Relaxed structures: SiC

A uniaxial stress strained SiC along [001]. Positive strain is tensile. The atoms and the rest of the lattice relaxed, so that the only stress is the imposed one.

SiC (F-43m), relaxed in PBE (CP2K):
{"group": "F-43m", "cell": {"a": 4.37}, "sites": [["C", "4a", 0, 0, 0], ["Si", "4d", 0.25, 0.25, 0.75]]}

SiC (F-43m), -1% uniaxial strain along [001], relaxed in PBEsol (GPAW):
{"group": "I-4m2", "cell": {"a": 3.094, "c": 4.321}, "sites": [["C", "2a", 0, 0, 0], ["Si", "2c", 0, 0.5, 0.25]]}

SiC (F-43m), -1% uniaxial strain along [001], relaxed in LDA (ABINIT):
{"group": "I-4m2", "cell": {"a": 3.067, "c": 4.282}, "sites": [["C", "2a", 0, 0, 0], ["Si", "2d", 0, 0.5, 0.75]]}

SiC (F-43m), -2% uniaxial strain along [001], relaxed in PBEsol (GPAW):
{"group": "I-4m2", "cell": {"a": 3.103, "c": 4.277}, "sites": [["C", "2a", 0, 0, 0], ["Si", "2d", 0, 0.5, 0.75]]}

SiC (F-43m), -2% uniaxial strain along [001], relaxed in LDA (ABINIT):
{"group": "I-4m2", "cell": {"a": 3.075, "c": 4.239}, "sites": [["C", "2a", 0, 0, 0], ["Si", "2d", 0, 0.5, 0.75]]}

SiC (F-43m), -2% uniaxial strain along [001], relaxed in PBE (CP2K):
{"group": "I-4m2", "cell": {"a": 3.106, "c": 4.283}, "sites": [["C", "2a", 0, 0, 0], ["Si", "2c", 0, 0.5, 0.25]]}

SiC (F-43m), -3% uniaxial strain along [001], relaxed in PBEsol (GPAW):
{"group": "I-4m2", "cell": {"a": 3.112, "c": 4.234}, "sites": [["C", "2a", 0, 0, 0], ["Si", "2c", 0, 0.5, 0.25]]}

SiC (F-43m), -3% uniaxial strain along [001], relaxed in LDA (ABINIT):
{"group": "I-4m2", "cell": {"a": 3.084, "c": 4.196}, "sites": [["C", "2a", 0, 0, 0], ["Si", "2c", 0, 0.5, 0.25]]}

SiC (F-43m), -3% uniaxial strain along [001], relaxed in PBE (CP2K):
{"group": "I-4m2", "cell": {"a": 3.115, "c": 4.239}, "sites": [["C", "2a", 0, 0, 0], ["Si", "2d", 0, 0.5, 0.75]]}

SiC (F-43m), -3% uniaxial strain along [001], other dimensions held, relaxed in PBEsol (GPAW):
{"group": "I-4m2", "cell": {"a": 3.086, "c": 4.234}, "sites": [["C", "2a", 0, 0, 0], ["Si", "2d", 0, 0.5, 0.75]]}

SiC (F-43m), -3% uniaxial strain along [001], other dimensions held, relaxed in LDA (ABINIT):
{"group": "I-4m2", "cell": {"a": 3.059, "c": 4.196}, "sites": [["C", "2a", 0, 0, 0], ["Si", "2d", 0, 0.5, 0.75]]}

SiC (F-43m), -3% uniaxial strain along [001], other dimensions held, relaxed in PBE (CP2K):
{"group": "I-4m2", "cell": {"a": 3.09, "c": 4.239}, "sites": [["C", "2a", 0, 0, 0], ["Si", "2d", 0, 0.5, 0.75]]}
